Magnetic moments of Co3Al2VO8 (R-3m)

The starting structure is that of V2AlO4 (R-3m), with the V on one of its sites replaced by Co.

Method
VASP relaxed the atoms and the lattice in PBE+U, with PBE PAW potentials (O, Al, V_pv, Co), a 520 eV cutoff, Gaussian smearing of 0.05 eV, U = 3.25 eV on V d, U = 3.32 eV on Co d and 5×5×5 k-points along the computed cell's own vectors. r2SCAN was run once at that geometry, with no U, from the same starting spins. The spins are collinear and spin–orbit coupling is left out, so no moment has an orbital part. An atom's moment is the part within a sphere round it, so the atoms' moments needn't add up to the cell's. In a test, such moments on V to Ni lay typically 0.2 to 0.4 μB from measured ordered moments. In a test, a search of spin orders like the one below ended with antiparallel spins for three in four known antiferromagnets, and with parallel ones for seven in eight ferromagnets.

Computing times, on virtual CPUs of a shared server
Method | k-points | Work | Runs | Total CPU time
PBE+U (VASP) | 5×5×5 | 1 cell of 14 atoms, relaxed | 10 | 4.2 h
r2SCAN (VASP) | 5×5×5 | 1 cell of 14 atoms, fixed geometry | 1 | 22 min
A total includes any relaxation, mostly from another method's geometry, and further runs for band edges, spin states, other properties or references, whose cells and meshes can differ.

The PBE+U formation energy is against the pure elements, each relaxed by the same method but with no U on V or Co. It includes the fitted corrections of Wang et al. (2021) that the Materials Project uses: −0.687 eV for each O, −1.700 eV for each V and −1.638 eV for each Co. In a test on known compounds, such values lay typically 0.05 eV per atom from measured enthalpies, and over 0.18 in one case of ten. It doesn't show whether the crystal is stable against other compounds.

Structure
The crystal is trigonal, R-3m (No. 166, hexagonal axes), with a = 5.826 Å, c = 14.635 Å. These and the sites are of the conventional cell, and the computed one has 14 atoms.

Element | Site | Position | Spin moment in PBE+U (μB) | Spin moment in r2SCAN (μB)
O | 18h | 0.1635, 0.3269, 0.0756 | 0.06 | 0.03
O | 6c | 0, 0, 0.2454 | 0.12 | −0.07
Al | 6c | 0, 0, 0.3677 | 0.01 | 0.01
V | 3a | 0, 0, 0 | 1.04 | 1.23
Co | 9d | 0, 1/2, 1/2 | 2.71 | 1.35

Results
Net spin moment of the 14-atom cell: PBE+U gives 10.00 μB, r2SCAN gives 5.48 μB
Formation energy: PBE+U gives −2.297 eV/atom
Volume: PBE+U gives 10.24 Å³ per atom

In PBE+U the state given has parallel spins, and a gap at the computed k-points. Its spins started with sizes of 3 μB on V and 0.6 μB on Co. The crystal was first relaxed from a start with parallel spins, and two other patterns of signs were then tried at that geometry. The first state is the one given. The nearest other had antiparallel spins that cancel, and lay within 1 meV per atom of Co or V of it, above or below. So small a difference leaves the true order open. The relaxation kept the symmetry of the atoms and their starting spins. Any distortions of under 0.02 Å were then averaged out. r2SCAN reached another spin state than PBE+U did.